Relaxed structures: NiCuAl3

The amount of Co in NiCuAl3 was varied, by putting it in place of one Ni atom in cells of 30 and 20 atoms. In each cell the atoms and the lattice relaxed.

NiCuAl3 (P3m1), relaxed in LDA (CP2K):
{"group": "P3m1", "cell": {"a": 4.012, "c": 4.827}, "sites": [["Al", "1a", 0, 0, 0.0309], ["Al", "1b", "1/3", "2/3", 0.6365], ["Al", "1c", "2/3", "1/3", 0.3464], ["Cu", "1c", "2/3", "1/3", 0.8467], ["Ni", "1b", "1/3", "2/3", 0.1394]]}

Co substituting for Ni in NiCuAl3 (P3m1), 16.7% Co, relaxed in PBE (VASP):
{"group": "P31m", "cell": {"a": 7.11, "c": 9.845}, "sites": [["Al", "1a", 0, 0, 0.3166], ["Al", "1a", 0, 0, 0.8205], ["Al", "2b", "1/3", "2/3", 0.3175], ["Al", "2b", "1/3", "2/3", 0.8181], ["Al", "3c", 0, 0.3307, 0.0187], ["Al", "3c", 0, 0.3329, 0.5149], ["Al", "3c", 0, 0.6665, 0.6732], ["Al", "3c", 0, 0.6712, 0.1727], ["Co", "1a", 0, 0, 0.0689], ["Cu", "3c", 0, 0.6647, 0.9229], ["Cu", "3c", 0, 0.6662, 0.4231], ["Ni", "1a", 0, 0, 0.5701], ["Ni", "2b", "1/3", "2/3", 0.0689], ["Ni", "2b", "1/3", "2/3", 0.5692]]}

Co substituting for Ni in NiCuAl3 (P3m1), 16.7% Co, relaxed in LDA (CP2K):
{"group": "P31m", "cell": {"a": 6.954, "c": 9.637}, "sites": [["Al", "1a", 0, 0, 0.3171], ["Al", "1a", 0, 0, 0.8206], ["Al", "2b", "1/3", "2/3", 0.3173], ["Al", "2b", "1/3", "2/3", 0.818], ["Al", "3c", 0, 0.3313, 0.0182], ["Al", "3c", 0, 0.3329, 0.5149], ["Al", "3c", 0, 0.6666, 0.673], ["Al", "3c", 0, 0.6715, 0.1726], ["Co", "1a", 0, 0, 0.0688], ["Cu", "3c", 0, 0.6648, 0.9233], ["Cu", "3c", 0, 0.6661, 0.4236], ["Ni", "1a", 0, 0, 0.5702], ["Ni", "2b", "1/3", "2/3", 0.0688], ["Ni", "2b", "1/3", "2/3", 0.5692]]}

Co substituting for Ni in NiCuAl3 (P3m1), 25% Co, relaxed in PBE (VASP):
20
Lattice="-4.1009 -0.0001 -4.9323 4.1009 -0.0001 -4.9323 4.1009 -7.0971 -0.0002" pbc="T T T"
Al 4.101 -7.077 -9.68
Al 2.068 -3.559 -9.699
Al 2.084 -5.892 -8.164
Al 0 -2.365 -8.157
Al 4.101 -4.737 -6.74
Al 2.059 -1.178 -6.731
Cu 2.051 -5.92 -5.696
Cu 6.151 -5.92 -5.696
Cu 0 -2.359 -5.697
Cu 4.101 -2.36 -5.686
Al 4.101 -7.096 -4.752
Al 2.033 -3.559 -4.766
Co 0 -4.73 -4.255
Ni -2.051 -1.185 -4.252
Ni 2.051 -1.185 -4.252
Ni 4.101 -4.728 -4.249
Al 2.017 -5.892 -3.232
Al 0 -2.405 -3.233
Al 4.101 -4.745 -1.78
Al 2.042 -1.178 -1.798

Co substituting for Ni in NiCuAl3 (P3m1), 25% Co, relaxed in LDA (CP2K):
20
Lattice="-4.0115 -0.0002 -4.8286 4.0115 -0.0002 -4.8286 4.0115 -6.9415 -0.0003" pbc="T T T"
Al 4.012 -6.927 -9.482
Al 2.02 -3.479 -9.501
Al 2.04 -5.761 -7.995
Al 0 -2.314 -7.985
Al 4.012 -4.635 -6.595
Al 2.013 -1.151 -6.591
Cu 2.007 -5.791 -5.571
Cu 6.016 -5.791 -5.571
Cu 0 -2.307 -5.573
Cu 4.012 -2.309 -5.562
Al 1.992 -3.479 -4.672
Al 0 0 -4.65
Co 0 -4.626 -4.167
Ni 4.012 -4.625 -4.157
Ni -2.006 -1.159 -4.163
Ni 2.006 -1.159 -4.163
Al 1.972 -5.761 -3.166
Al 0 -2.355 -3.166
Al 1.998 -1.151 -1.762
Al 4.012 -4.642 -1.741
